Trigonal SrVF6 from first principles

SrVF6 was derived from SrMoF6 (C2/m) by replacing Mo by V.

Method
PBEsol: plane-wave DFT (VASP), gave the structure
HSE06: hybrid DFT (VASP), at the PBEsol geometry
r2SCAN: meta-GGA DFT (VASP), at the PBEsol geometry
v2-sregTM: meta-GGA DFT (VASP), at the PBEsol geometry

Computing times, on virtual CPUs of a shared Intel Xeon server
Method | k-points | One run
PBEsol (VASP) | 8×8×7 | 3.1 min on 6 CPUs
r2SCAN (VASP) | 8×8×7 | 5.2 min on 8 CPUs
v2-sregTM (VASP) | 8×8×7 | 4.2 min on 8 CPUs
HSE06 (VASP) | 5×5×4 | 35 min on 16 CPUs
One run is the wall time to compute the 8-atom cell from scratch, at fixed geometry with those k-points, plus any analysis of its bands, orbitals and charges, which differs between methods.

The cell's proportions changed by 29% as it relaxed. v2-sregTM is a simplified and regularised form of Tao and Mo's meta-GGA. v2-sregTM typically makes a semiconductor's gap 0.9 eV too narrow. Bulk SrVF6 was computed with parallel spins. At its relaxed geometry under PBEsol, one antiparallel start ends about 15 meV per magnetic atom higher, and no other order was tried.

Structure
The crystal is trigonal (R-3m). Its primitive cell in fractional coordinates:
a, b, c = 4.708, 4.708, 4.708 Å; α, β, γ = 98.36°, 98.36°, 98.36°
F 0.2196 0.2196 0.5783
F 0.7804 0.7804 0.4217
F 0.7804 0.4217 0.7804
F 0.2196 0.5783 0.2196
F 0.5783 0.2196 0.2196
F 0.4217 0.7804 0.7804
Sr 0 0 0
V 0.5 0.5 0.5

V has 6 F at 1.84 Å.

Properties
Property | Method and value
Band gap (eV) | PBEsol gives 0.00, HSE06 gives 3.23, r2SCAN gives 0.70, v2-sregTM gives 0.58
Formation energy (eV/atom) | PBEsol gives −3.275
Spin moment per atom (μB) | PBEsol gives 0.13, HSE06 gives 0.12, r2SCAN gives 0.12, v2-sregTM gives 0.12
Volume per atom (Å³) | PBEsol gives 12.58

It has no band gap in PBEsol. The machine-learned potential SevenNet-0 has no result, as it relaxes the parent to another structure. PBEsol+DMFT in the program w2dynamics has no result, as its self-consistent loop didn't settle.